Relaxed structures: CoFe

The Fe and Co atoms of CoFe were arranged in different patterns on the sites that they share. All patterns used one cell of 8 atoms, and the atoms and the lattice relaxed.

CoFe (Imma), spin-polarized, relaxed in PBEsol (VASP):
{"group": "Imma", "cell": {"a": 4.922, "b": 7.039, "c": 4.921}, "sites": [["Co", "4b", 0, 0, 0.5], ["Co", "4d", 0.25, 0.25, 0.75], ["Fe", "4a", 0, 0, 0], ["Fe", "4c", 0.25, 0.25, 0.25]]}

CoFe (Fd-3m), spin-polarized, relaxed in PBEsol (VASP):
{"group": "Fd-3m", "origin": 2, "cell": {"a": 6.967}, "sites": [["Co", "16d", 0, 0, 0.5], ["Fe", "16c", 0, 0, 0]]}
